Relaxed structures: Bi12O6GeS11

A second Ge atom was put on S sites at different distances from the first, in Ge-doped Bi2OS2. All runs used one cell of 30 atoms, in which the atoms and the lattice relaxed.

Bi12O6GeS11 (Cmm2), spin-polarized, relaxed in r2SCAN+rVV10:
{"group": "Cmm2", "cell": {"a": 5.593, "b": 16.716, "c": 14.111}, "sites": [["Bi", "2a", 0, 0, 0.096], ["Bi", "2a", 0, 0, 0.6144], ["Bi", "2b", 0, 0.5, 0.3654], ["Bi", "2b", 0, 0.5, 0.9198], ["Bi", "4e", 0, 0.1669, 0.3667], ["Bi", "4e", 0, 0.1673, 0.9167], ["Bi", "4e", 0, 0.3332, 0.0947], ["Bi", "4e", 0, 0.3343, 0.6354], ["Ge", "2a", 0, 0, 0.8055], ["O", "4c", 0.25, 0.25, 0.0038], ["O", "8f", 0.2493, 0.0838, 0.0051], ["S", "2a", 0, 0, 0.3687], ["S", "2b", 0, 0.5, 0.1863], ["S", "2b", 0, 0.5, 0.5969], ["S", "4e", 0, 0.1682, 0.188], ["S", "4e", 0, 0.1686, 0.601], ["S", "4e", 0, 0.3334, 0.3928], ["S", "4e", 0, 0.3344, 0.8141]]}

Bi12O6GeS11 (Cmm2), spin-polarized, relaxed in rVV10:
{"group": "Cmm2", "cell": {"a": 5.683, "b": 16.98, "c": 14.364}, "sites": [["Bi", "2a", 0, 0, 0.0963], ["Bi", "2a", 0, 0, 0.6137], ["Bi", "2b", 0, 0.5, 0.366], ["Bi", "2b", 0, 0.5, 0.9191], ["Bi", "4e", 0, 0.1671, 0.3675], ["Bi", "4e", 0, 0.1677, 0.9165], ["Bi", "4e", 0, 0.3334, 0.0953], ["Bi", "4e", 0, 0.3344, 0.6341], ["Ge", "2a", 0, 0, 0.8052], ["O", "4c", 0.25, 0.25, 0.0041], ["O", "8f", 0.2489, 0.0839, 0.005], ["S", "2a", 0, 0, 0.3724], ["S", "2b", 0, 0.5, 0.187], ["S", "2b", 0, 0.5, 0.5933], ["S", "4e", 0, 0.1683, 0.1889], ["S", "4e", 0, 0.1688, 0.5979], ["S", "4e", 0, 0.3335, 0.3964], ["S", "4e", 0, 0.3351, 0.8129]]}

Bi6O3GeS5 (Cmme), middle pair, spin-polarized, relaxed in r2SCAN+rVV10:
{"group": "Cmme", "cell": {"a": 5.541, "b": 16.823, "c": 14.117}, "sites": [["Bi", "4g", 0, 0.25, 0.3954], ["Bi", "4g", 0, 0.25, 0.9129], ["Bi", "8m", 0, 0.0818, 0.0903], ["Bi", "8m", 0, 0.0838, 0.6359], ["Ge", "4g", 0, 0.25, 0.2068], ["O", "4a", 0.25, 0, 0], ["O", "8j", 0.25, 0.1675, 0], ["S", "4g", 0, 0.25, 0.6627], ["S", "8m", 0, 0.0774, 0.8153], ["S", "8m", 0, 0.0805, 0.3983]]}

Bi6O3GeS5 (Cmme), middle pair, spin-polarized, relaxed in rVV10:
{"group": "Cmme", "cell": {"a": 5.635, "b": 17.13, "c": 14.363}, "sites": [["Bi", "4g", 0, 0.25, 0.3975], ["Bi", "4g", 0, 0.25, 0.914], ["Bi", "8m", 0, 0.0812, 0.0914], ["Bi", "8m", 0, 0.0834, 0.6347], ["Ge", "4g", 0, 0.25, 0.2085], ["O", "4a", 0.25, 0, 0], ["O", "8j", 0.25, 0.1677, 0], ["S", "4g", 0, 0.25, 0.6634], ["S", "8m", 0, 0.0767, 0.8142], ["S", "8m", 0, 0.0809, 0.4023]]}

Bi6O3GeS5 (Cm), far pair, spin-polarized, relaxed in r2SCAN+rVV10:
{"group": "Cm", "cell": {"a": 16.798, "b": 5.559, "c": 14.237, "beta": 90.12}, "sites": [["Bi", "2a", 0.0002, 0, 0.0932], ["Bi", "2a", 0.1646, 0.5, 0.6123], ["Bi", "2a", 0.166, 0, 0.3638], ["Bi", "2a", 0.1669, 0, 0.9202], ["Bi", "2a", 0.1673, 0.5, 0.0942], ["Bi", "2a", 0.3308, 0, 0.6385], ["Bi", "2a", 0.3312, 0.5, 0.3595], ["Bi", "2a", 0.3341, 0.5, 0.916], ["Bi", "2a", 0.3344, 0, 0.0933], ["Bi", "2a", 0.4987, 0, 0.9165], ["Bi", "2a", 0.4987, 0, 0.3655], ["Bi", "2a", 0.4993, 0.5, 0.6344], ["Ge", "2a", 0.1659, 0.5, 0.8041], ["Ge", "2a", 0.3363, 0, 0.4199], ["O", "4b", 0.0828, 0.2503, 0.0036], ["O", "4b", 0.2493, 0.2517, 0.0034], ["O", "4b", 0.4172, 0.2511, 0.0023], ["S", "2a", 0.0002, 0, 0.8114], ["S", "2a", 0.0044, 0, 0.3952], ["S", "2a", 0.1675, 0, 0.5975], ["S", "2a", 0.1685, 0, 0.1856], ["S", "2a", 0.1726, 0.5, 0.3698], ["S", "2a", 0.3318, 0, 0.8185], ["S", "2a", 0.3338, 0.5, 0.6033], ["S", "2a", 0.3346, 0.5, 0.1816], ["S", "2a", 0.4954, 0, 0.1869], ["S", "2a", 0.4979, 0, 0.6002]]}

Bi6O3GeS5 (Cm), far pair, spin-polarized, relaxed in rVV10:
{"group": "Cm", "cell": {"a": 17.099, "b": 5.653, "c": 14.544, "beta": 91.14}, "sites": [["Bi", "2a", 0.0045, 0.5, 0.363], ["Bi", "2a", 0.1605, 0.5, 0.6095], ["Bi", "2a", 0.1633, 0, 0.9197], ["Bi", "2a", 0.1671, 0.5, 0.0943], ["Bi", "2a", 0.1712, 0, 0.3646], ["Bi", "2a", 0.3264, 0, 0.6434], ["Bi", "2a", 0.3313, 0.5, 0.917], ["Bi", "2a", 0.3336, 0, 0.0935], ["Bi", "2a", 0.3359, 0.5, 0.3601], ["Bi", "2a", 0.4958, 0, 0.9172], ["Bi", "2a", 0.4969, 0.5, 0.6335], ["Bi", "2a", 0.4999, 0.5, 0.0936], ["Ge", "2a", 0.1603, 0.5, 0.8005], ["Ge", "2a", 0.346, 0, 0.4264], ["O", "4b", 0.0812, 0.2509, 0.0037], ["O", "4b", 0.2478, 0.2526, 0.0036], ["O", "4b", 0.4154, 0.2515, 0.0027], ["S", "2a", 0.0127, 0, 0.3973], ["S", "2a", 0.1693, 0, 0.5935], ["S", "2a", 0.1694, 0, 0.1865], ["S", "2a", 0.1789, 0.5, 0.3725], ["S", "2a", 0.3271, 0, 0.8209], ["S", "2a", 0.3355, 0.5, 0.6015], ["S", "2a", 0.3361, 0.5, 0.1825], ["S", "2a", 0.4962, 0, 0.5932], ["S", "2a", 0.4962, 0, 0.1854], ["S", "2a", 0.497, 0.5, 0.8104]]}
